Crystal record: Ni2ZrO4 (C2/c)

The starting structure is that of Fe2TiO4 (C2/c), with Fe replaced by Ni, and Ti replaced by Zr.

Method
VASP relaxed the atoms and the lattice in PBE+U, with PBE PAW potentials (O, Ni_pv, Zr_sv), a 520 eV cutoff, Gaussian smearing of 0.05 eV, U = 6.2 eV on Ni d and 4×4×2 k-points along the computed cell's own vectors. r2SCAN was run once at that geometry, with no U, from the same starting spins. The spins are collinear and spin–orbit coupling is left out, so no moment has an orbital part. An atom's moment is the part within a sphere round it, so the atoms' moments needn't add up to the cell's. In a test, such moments on V to Ni lay typically 0.2 to 0.4 μB from measured ordered moments. In a test, a search of spin orders like the one below ended with antiparallel spins for three in four known antiferromagnets, and with parallel ones for seven in eight ferromagnets.

Computing times, on virtual CPUs of a shared server
Method | k-points | Work | Runs | Total CPU time
PBE+U (VASP) | 4×4×2 | 1 cell of 28 atoms, relaxed | 6 | 37 h
r2SCAN (VASP) | 4×4×2 | 1 cell of 28 atoms, fixed geometry | 1 | 3 h
A total includes any relaxation, mostly from another method's geometry, and further runs for band edges, spin states, other properties or references, whose cells and meshes can differ.

The PBE+U formation energy is against the pure elements, each relaxed by the same method but with no U on Ni. It includes the fitted corrections of Wang et al. (2021) that the Materials Project uses: −0.687 eV for each O and −2.541 eV for each Ni. In a test on known compounds, such values lay typically 0.05 eV per atom from measured enthalpies, and over 0.18 in one case of ten. It doesn't show whether the crystal is stable against other compounds.

Structure
The crystal is monoclinic, C2/c (No. 15), with a = 10.607 Å, b = 6.147 Å, c = 10.876 Å, β = 110.5°. These and the sites are of the conventional cell, and the computed one has 28 atoms.

Element | Site | Position | Spin moment in PBE+U (μB) | Spin moment in r2SCAN (μB)
O | 8f | 0.1215, 0.2519, 0.1116 | 0.03 | 0.04
O | 8f | 0.1146, 0.2480, 0.6265 | 0.01 | 0.01
O | 8f | 0.3754, 0.0011, 0.1182 | 0.03 | 0.04
O | 8f | 0.3863, 0.4741, 0.1233 | 0.02 | 0.02
Ni | 4c | 1/4, 1/4, 0 | 1.77 | 1.62
Ni | 4b | 0, 1/2, 0 | 1.76 | 1.61
Ni | 8f | 0.1842, 0.2360, 0.3081 | −1.81 | −1.67
Zr | 4e | 0, 0.7106, 1/4 | −0.01 | −0.01
Zr | 4a | 0, 0, 0 | −0.01 | −0.01

Results
Net spin moment of the 28-atom cell: PBE+U gives 0.00 μB, r2SCAN gives 0.00 μB
Formation energy: PBE+U gives −2.270 eV/atom
Volume: PBE+U gives 11.86 Å³ per atom

In PBE+U the state given has antiparallel spins that cancel, and a gap at the computed k-points. Its spins started with sizes of 3 μB on Ni. The crystal was first relaxed from a start with parallel spins, and two other patterns of signs were then tried at that geometry. The lower lay 10 meV per atom of Ni below the first state, so it was relaxed in its turn and is the one given. The first had parallel spins, with a net moment of 16.00 μB for this cell. An order that wasn't tried may lie lower. The relaxation kept the symmetry of the atoms and their starting spins. Any distortions of under 0.02 Å were then averaged out.